Relaxed structures: SnSi4CGe4

In SnSi4CGe4, every Sn atom was replaced by Hf or Pb. Each began in the structure of SnSi4CGe4, and the atoms and the lattice relaxed within its symmetry.

SnSi4CGe4 (R3m), unstable to distortion according to a learned potential, relaxed in r2SCAN (VASP):
{"group": "R3m", "cell": {"a": 3.848, "c": 47.678}, "sites": [["C", "3a", 0, 0, 0.3542], ["Ge", "3a", 0, 0, 0.146], ["Ge", "3a", 0, 0, 0.5468], ["Ge", "3a", 0, 0, 0.7451], ["Ge", "3a", 0, 0, 0.9604], ["Si", "3a", 0, 0, 0.0101], ["Si", "3a", 0, 0, 0.1962], ["Si", "3a", 0, 0, 0.394], ["Si", "3a", 0, 0, 0.7952], ["Sn", "3a", 0, 0, 0.6019]]}

SnSi4CGe4 (R3m), unstable to distortion according to a learned potential, relaxed in PBEsol (VASP):
{"group": "R3m", "cell": {"a": 3.83, "c": 47.712}, "sites": [["C", "3a", 0, 0, 0.354], ["Ge", "3a", 0, 0, 0.1459], ["Ge", "3a", 0, 0, 0.5468], ["Ge", "3a", 0, 0, 0.745], ["Ge", "3a", 0, 0, 0.9608], ["Si", "3a", 0, 0, 0.0107], ["Si", "3a", 0, 0, 0.1961], ["Si", "3a", 0, 0, 0.3938], ["Si", "3a", 0, 0, 0.795], ["Sn", "3a", 0, 0, 0.6018]]}

HfSi4CGe4 (R3m), unstable to distortion according to a learned potential, relaxed in r2SCAN (VASP):
{"group": "R3m", "cell": {"a": 3.58, "c": 52.095}, "sites": [["C", "3a", 0, 0, 0.358], ["Ge", "3a", 0, 0, 0.1449], ["Ge", "3a", 0, 0, 0.5447], ["Ge", "3a", 0, 0, 0.7472], ["Ge", "3a", 0, 0, 0.9678], ["Hf", "3a", 0, 0, 0.597], ["Si", "3a", 0, 0, 0.0134], ["Si", "3a", 0, 0, 0.1903], ["Si", "3a", 0, 0, 0.3943], ["Si", "3a", 0, 0, 0.7923]]}

HfSi4CGe4 (R3m), unstable to distortion according to a learned potential, relaxed in PBEsol (VASP):
{"group": "R3m", "cell": {"a": 3.508, "c": 52.847}, "sites": [["C", "3a", 0, 0, 0.3575], ["Ge", "3a", 0, 0, 0.1452], ["Ge", "3a", 0, 0, 0.5467], ["Ge", "3a", 0, 0, 0.747], ["Ge", "3a", 0, 0, 0.9683], ["Hf", "3a", 0, 0, 0.5976], ["Si", "3a", 0, 0, 0.0133], ["Si", "3a", 0, 0, 0.1899], ["Si", "3a", 0, 0, 0.3933], ["Si", "3a", 0, 0, 0.7913]]}

PbSi4CGe4 (R3m), unstable to distortion according to a learned potential, relaxed in r2SCAN (VASP):
{"group": "R3m", "cell": {"a": 3.857, "c": 48.293}, "sites": [["C", "3a", 0, 0, 0.3551], ["Ge", "3a", 0, 0, 0.1452], ["Ge", "3a", 0, 0, 0.5451], ["Ge", "3a", 0, 0, 0.7453], ["Ge", "3a", 0, 0, 0.9624], ["Pb", "3a", 0, 0, 0.6012], ["Si", "3a", 0, 0, 0.0116], ["Si", "3a", 0, 0, 0.1949], ["Si", "3a", 0, 0, 0.3945], ["Si", "3a", 0, 0, 0.7948]]}

PbSi4CGe4 (R3m), unstable to distortion according to a learned potential, relaxed in PBEsol (VASP):
{"group": "R3m", "cell": {"a": 3.83, "c": 48.481}, "sites": [["C", "3a", 0, 0, 0.355], ["Ge", "3a", 0, 0, 0.145], ["Ge", "3a", 0, 0, 0.5448], ["Ge", "3a", 0, 0, 0.7452], ["Ge", "3a", 0, 0, 0.9634], ["Pb", "3a", 0, 0, 0.6007], ["Si", "3a", 0, 0, 0.0127], ["Si", "3a", 0, 0, 0.1944], ["Si", "3a", 0, 0, 0.3943], ["Si", "3a", 0, 0, 0.7944]]}
